Relaxed structures: GaAl3O6

In GaAl3O6, every Ga atom was replaced by Sc, In or Bi. Each began in the structure of GaAl3O6, and the atoms and the lattice relaxed within its symmetry.

InAl3O6 (R3), held on the lattice of GaAl3O6, relaxed in PBE:
{"group": "R3", "cell": {"a": 4.871, "c": 13.244}, "sites": [["Al", "3a", 0, 0, 0.3457], ["Al", "3a", 0, 0, 0.6492], ["Al", "3a", 0, 0, 0.8545], ["In", "3a", 0, 0, 0.1316], ["O", "9b", 0.02, 0.6782, 0.9231], ["O", "9b", 0.0744, 0.355, 0.4165]]}
